Crystal record: V3S4Se2 (P3m1)

The starting structure is a calculated one from the Alexandria database (agm003336908).

The geometry is from rVV10 (our DFT code, 420 eV cutoff) under symmetry constraints. Single-point runs followed with MS0 (VASP). Values from r2SCAN+D3(BJ) (our DFT code) and the hybrid HSE06+D3(BJ) (our DFT code) follow a separate relaxation.

Computing times, on virtual CPUs of a shared Intel Xeon server
Method | k-points | One run
rVV10 (our DFT code) | 11×11×2 | 1.9 min on 2 CPUs
r2SCAN+D3(BJ) (our DFT code) | 11×11×2 | 2 min on 2 CPUs
MS0 (VASP) | 11×11×2 | not given
HSE06+D3(BJ) (our DFT code) | 10×10×2 | 3 min on 16 CPUs
PBEsol+DMFT (w2dynamics) | 12×12×2 | not given
One run is the wall time to compute the 9-atom cell from scratch, at fixed geometry with those k-points, plus any analysis of its bands, orbitals and charges, which differs between methods. DMFT's k-points and times are for primitive cells, which can have fewer atoms, and one run covers its bands and all the iterations of its loop.

A machine-learned potential finds that this structure, once disturbed, distorts and gains at least 12 meV per atom. The formation energy's elemental references include the S8 molecule. HSE06+D3(BJ) (our DFT code): In tests on layered crystals, this functional made a layer's own lattice about 1% too small, and put the layers about 3% too close. MS0 is the first meta-GGA “made simple”. The density of states is a broadened average over interpolated bands, and can be 20% or more from the value at the Fermi level itself. Bulk V3S4Se2 was computed with parallel spins. At its relaxed geometry under rVV10, the lower of two antiparallel starts ends within 15 meV per magnetic atom, so the true order is left open. The geometry comes from the rVV10 functional, which tends to make lattice constants too large, by up to about 3%.

The crystal is trigonal (P3m1). Its primitive cell in fractional coordinates:
a, b, c = 3.262, 3.262, 18.89 Å; α, β, γ = 90°, 90°, 120°
S 0 0 0.5925
S 0 0 0.7493
S 0.3333 0.6667 0.2758
S 0.3333 0.6667 0.4327
V 0 0 0.0009
V 0 0 0.3543
V 0.3333 0.6667 0.6708
Se 0.3333 0.6667 0.0877
Se 0.3333 0.6667 0.9142

Property | rVV10 | r2SCAN+D3(BJ) | MS0 | HSE06+D3(BJ)
Formation energy (eV/atom) | −0.856 | −0.999 | n/a | −1.016
Spin moment per atom (μB) | 0.29 | 0.33 | 0.33 | 0.33
Volume per atom (Å³) | 19.34 | 18.88 | n/a | 17.62
Density of states at E_F (states/eV per atom) | 0.42 | 0.19 | 0.11 | n/a

It has no band gap in rVV10, and the states at the Fermi level are mainly V d. Dynamical mean-field theory (PBEsol+DMFT in w2dynamics; U = 5.8 eV and J = 0.64 eV on V d; a static U of 3 eV on S p and 3 eV on Se p) describes the paramagnet at 600 K. Such results depend on U and J, and some true Mott insulators stay metals. The paramagnet is a metal whose quasiparticles are damped, so its mass enhancement is rough. It has a mass enhancement of 1.6 and no large unscreened d moment.